Relaxed structures: Sr2AgAuO4

Biaxial strain was applied to Sr2AgAuO4 in the (100) plane. Positive strain is tensile. Indices refer to the conventional cell of the ordered crystal (C2/m). The atoms and the rest of the lattice relaxed, so that the only stress is the imposed one.

Sr2AgAuO4 (C2/m), relaxed in HSE06 (our DFT code):
{"group": "C2/m", "cell": {"a": 7.048, "b": 9.853, "c": 3.609, "beta": 90.75}, "sites": [["Ag", "2c", 0, 0, 0.5], ["Au", "2d", 0, 0.5, 0.5], ["O", "4h", 0, 0.204, 0.5], ["O", "4i", 0.2492, 0, 0.2248], ["Sr", "4e", 0.25, 0.25, 0]]}

Sr2AgAuO4 (C2/m), relaxed in PBEsol+D3(BJ) (VASP):
{"group": "C2/m", "cell": {"a": 6.992, "b": 9.656, "c": 3.53, "beta": 90.54}, "sites": [["Ag", "2c", 0, 0, 0.5], ["Au", "2d", 0, 0.5, 0.5], ["O", "4h", 0, 0.2094, 0.5], ["O", "4i", 0.2486, 0.5, 0.7882], ["Sr", "4e", 0.25, 0.25, 0]]}

Sr2AgAuO4 (C2/m), relaxed in LDA (SIESTA):
{"group": "C2/m", "cell": {"a": 6.978, "b": 9.63, "c": 3.526, "beta": 90.43}, "sites": [["Ag", "2c", 0, 0, 0.5], ["Au", "2d", 0, 0.5, 0.5], ["O", "4h", 0, 0.2112, 0.5], ["O", "4i", 0.2485, 0.5, 0.795], ["Sr", "4e", 0.25, 0.25, 0]]}

Sr2AgAuO4 (C2/m), -0.5% biaxial strain in the (100) plane, relaxed in HSE06 (our DFT code):
{"group": "C2/m", "cell": {"a": 7.077, "b": 9.803, "c": 3.591, "beta": 90.75}, "sites": [["Ag", "2c", 0, 0, 0.5], ["Au", "2d", 0, 0.5, 0.5], ["O", "4h", 0, 0.2048, 0.5], ["O", "4i", 0.2491, 0, 0.2269], ["Sr", "4e", 0.25, 0.25, 0]]}

Sr2AgAuO4 (C2/m), -0.5% biaxial strain in the (100) plane, relaxed in PBEsol (our DFT code):
{"group": "C2/m", "cell": {"a": 7.065, "b": 9.7, "c": 3.557, "beta": 90.6}, "sites": [["Ag", "2c", 0, 0, 0.5], ["Au", "2d", 0, 0.5, 0.5], ["O", "4h", 0, 0.209, 0.5], ["O", "4i", 0.2483, 0.5, 0.78], ["Sr", "4e", 0.25, 0.25, 0]]}

Sr2AgAuO4 (C2/m), -0.5% biaxial strain in the (100) plane, relaxed in r2SCAN (our DFT code):
{"group": "C2/m", "cell": {"a": 7.104, "b": 9.787, "c": 3.579, "beta": 90.73}, "sites": [["Ag", "2c", 0, 0, 0.5], ["Au", "2d", 0, 0.5, 0.5], ["O", "4h", 0, 0.2077, 0.5], ["O", "4i", 0.249, 0.5, 0.7793], ["Sr", "4e", 0.25, 0.25, 0]]}

Sr2AgAuO4 (C2/m), -0.5% biaxial strain in the (100) plane, relaxed in PBEsol+D3(BJ) (VASP):
{"group": "C2/m", "cell": {"a": 7.028, "b": 9.607, "c": 3.512, "beta": 90.55}, "sites": [["Ag", "2c", 0, 0, 0.5], ["Au", "2d", 0, 0.5, 0.5], ["O", "4h", 0, 0.2104, 0.5], ["O", "4i", 0.2488, 0.5, 0.7851], ["Sr", "4e", 0.25, 0.25, 0]]}

Sr2AgAuO4 (C2/m), +0.5% biaxial strain in the (100) plane, relaxed in HSE06 (our DFT code):
{"group": "C2/m", "cell": {"a": 7.02, "b": 9.902, "c": 3.627, "beta": 90.76}, "sites": [["Ag", "2c", 0, 0, 0.5], ["Au", "2d", 0, 0.5, 0.5], ["O", "4h", 0, 0.2033, 0.5], ["O", "4i", 0.2493, 0, 0.2229], ["Sr", "4e", 0.25, 0.25, 0]]}

Sr2AgAuO4 (C2/m), +0.5% biaxial strain in the (100) plane, relaxed in PBEsol (our DFT code):
{"group": "C2/m", "cell": {"a": 7.002, "b": 9.797, "c": 3.592, "beta": 90.61}, "sites": [["Ag", "2c", 0, 0, 0.5], ["Au", "2d", 0, 0.5, 0.5], ["O", "4h", 0, 0.2072, 0.5], ["O", "4i", 0.2481, 0.5, 0.7847], ["Sr", "4e", 0.25, 0.25, 0]]}

Sr2AgAuO4 (C2/m), +0.5% biaxial strain in the (100) plane, relaxed in r2SCAN (our DFT code):
{"group": "C2/m", "cell": {"a": 7.041, "b": 9.885, "c": 3.615, "beta": 90.75}, "sites": [["Ag", "2c", 0, 0, 0.5], ["Au", "2d", 0, 0.5, 0.5], ["O", "4h", 0, 0.206, 0.5], ["O", "4i", 0.2489, 0.5, 0.784], ["Sr", "4e", 0.25, 0.25, 0]]}

Sr2AgAuO4 (C2/m), +0.5% biaxial strain in the (100) plane, relaxed in PBEsol+D3(BJ) (VASP):
{"group": "C2/m", "cell": {"a": 6.959, "b": 9.704, "c": 3.548, "beta": 90.54}, "sites": [["Ag", "2c", 0, 0, 0.5], ["Au", "2d", 0, 0.5, 0.5], ["O", "4h", 0, 0.2086, 0.5], ["O", "4i", 0.2486, 0.5, 0.7908], ["Sr", "4e", 0.25, 0.25, 0]]}

Sr2AgAuO4 (C2/m), +1% biaxial strain in the (100) plane, relaxed in HSE06 (our DFT code):
{"group": "C2/m", "cell": {"a": 6.993, "b": 9.951, "c": 3.645, "beta": 90.76}, "sites": [["Ag", "2c", 0, 0, 0.5], ["Au", "2d", 0, 0.5, 0.5], ["O", "4h", 0, 0.2025, 0.5], ["O", "4i", 0.2493, 0, 0.2212], ["Sr", "4e", 0.25, 0.25, 0]]}

Sr2AgAuO4 (C2/m), +1% biaxial strain in the (100) plane, relaxed in PBEsol (our DFT code):
{"group": "C2/m", "cell": {"a": 6.972, "b": 9.846, "c": 3.61, "beta": 90.61}, "sites": [["Ag", "2c", 0, 0, 0.5], ["Au", "2d", 0, 0.5, 0.5], ["O", "4h", 0, 0.2063, 0.5], ["O", "4i", 0.248, 0.5, 0.7867], ["Sr", "4e", 0.25, 0.25, 0]]}

Sr2AgAuO4 (C2/m), +1% biaxial strain in the (100) plane, relaxed in r2SCAN (our DFT code):
{"group": "C2/m", "cell": {"a": 7.011, "b": 9.934, "c": 3.633, "beta": 90.76}, "sites": [["Ag", "2c", 0, 0, 0.5], ["Au", "2d", 0, 0.5, 0.5], ["O", "4h", 0, 0.2052, 0.5], ["O", "4i", 0.2488, 0.5, 0.786], ["Sr", "4e", 0.25, 0.25, 0]]}

Sr2AgAuO4 (C2/m), +1% biaxial strain in the (100) plane, relaxed in PBEsol+D3(BJ) (VASP):
{"group": "C2/m", "cell": {"a": 6.926, "b": 9.752, "c": 3.565, "beta": 90.56}, "sites": [["Ag", "2c", 0, 0, 0.5], ["Au", "2d", 0, 0.5, 0.5], ["O", "4h", 0, 0.2076, 0.5], ["O", "4i", 0.2485, 0.5, 0.7931], ["Sr", "4e", 0.25, 0.25, 0]]}

Sr2AgAuO4 (C2/m), +1% biaxial strain in the (100) plane, relaxed in LDA (SIESTA):
{"group": "C2/m", "cell": {"a": 6.913, "b": 9.727, "c": 3.561, "beta": 90.42}, "sites": [["Ag", "2c", 0, 0, 0.5], ["Au", "2d", 0, 0.5, 0.5], ["O", "4h", 0, 0.2093, 0.5], ["O", "4i", 0.2482, 0.5, 0.7996], ["Sr", "4e", 0.25, 0.25, 0]]}

Sr2AgAuO4 (C2/m), +1% biaxial strain in the (100) plane, other dimensions held, relaxed in HSE06 (our DFT code):
{"group": "C2/m", "cell": {"a": 7.048, "b": 9.951, "c": 3.645, "beta": 90.77}, "sites": [["Ag", "2c", 0, 0, 0.5], ["Au", "2d", 0, 0.5, 0.5], ["O", "4h", 0, 0.2026, 0.5], ["O", "4i", 0.2494, 0, 0.2262], ["Sr", "4e", 0.25, 0.25, 0]]}

Sr2AgAuO4 (C2/m), +1% biaxial strain in the (100) plane, other dimensions held, relaxed in PBEsol (our DFT code):
{"group": "C2/m", "cell": {"a": 7.033, "b": 9.846, "c": 3.61, "beta": 90.61}, "sites": [["Ag", "2c", 0, 0, 0.5], ["Au", "2d", 0, 0.5, 0.5], ["O", "4h", 0, 0.2065, 0.5], ["O", "4i", 0.2479, 0.5, 0.7811], ["Sr", "4e", 0.25, 0.25, 0]]}

Sr2AgAuO4 (C2/m), +1% biaxial strain in the (100) plane, other dimensions held, relaxed in r2SCAN (our DFT code):
{"group": "C2/m", "cell": {"a": 7.072, "b": 9.934, "c": 3.633, "beta": 90.76}, "sites": [["Ag", "2c", 0, 0, 0.5], ["Au", "2d", 0, 0.5, 0.5], ["O", "4h", 0, 0.2053, 0.5], ["O", "4i", 0.2487, 0.5, 0.7805], ["Sr", "4e", 0.25, 0.25, 0]]}

Sr2AgAuO4 (C2/m), +1% biaxial strain in the (100) plane, other dimensions held, relaxed in PBEsol+D3(BJ) (VASP):
{"group": "C2/m", "cell": {"a": 6.992, "b": 9.752, "c": 3.565, "beta": 90.57}, "sites": [["Ag", "2c", 0, 0, 0.5], ["Au", "2d", 0, 0.5, 0.5], ["O", "4h", 0, 0.2078, 0.5], ["O", "4i", 0.2484, 0.5, 0.7869], ["Sr", "4e", 0.25, 0.25, 0]]}
